Relaxed structures: TaMoS2Se2

Shear strain was applied to TaMoS2Se2 between [1-100] and [11-20]. The strain is the decrease of the right angle between them, in hundredths of a radian. Only the atoms relaxed in the strained cells.

TaMoS2Se2 (P3m1), +0.75% shear strain between [1-100] and [11-20], relaxed in PBE+D3(BJ) (VASP):
6
Lattice="2.8551 1.6555 0 -2.8428 1.6342 0 0 0 12.3204" pbc="T T T"
Se 0.956 1.645 1.449
Mo 0.012 3.289 3.134
S 0.956 1.645 4.633
Se 0 0.004 7.567
Ta 0.956 1.649 9.314
S 0 0.004 10.863

TaMoS2Se2 (P3m1), +1.5% shear strain between [1-100] and [11-20], relaxed in PBE+D3(BJ) (VASP):
6
Lattice="2.8613 1.6662 0 -2.8366 1.6235 0 0 0 12.3204" pbc="T T T"
Se 0.962 1.645 1.449
Mo 0.025 3.288 3.134
S 0.962 1.644 4.633
Se 0 0.008 7.567
Ta 0.962 1.654 9.314
S 0 0.008 10.863

TaMoS2Se2 (P3m1), +2.25% shear strain between [1-100] and [11-20], relaxed in PBE+D3(BJ) (VASP):
6
Lattice="2.8675 1.6769 0 -2.8305 1.6128 0 0 0 12.3204" pbc="T T T"
Se 0.968 1.646 1.449
Mo 0.037 3.288 3.134
S 0.968 1.645 4.633
Se 0 0.01 7.567
Ta 0.968 1.657 9.314
S 0 0.01 10.864
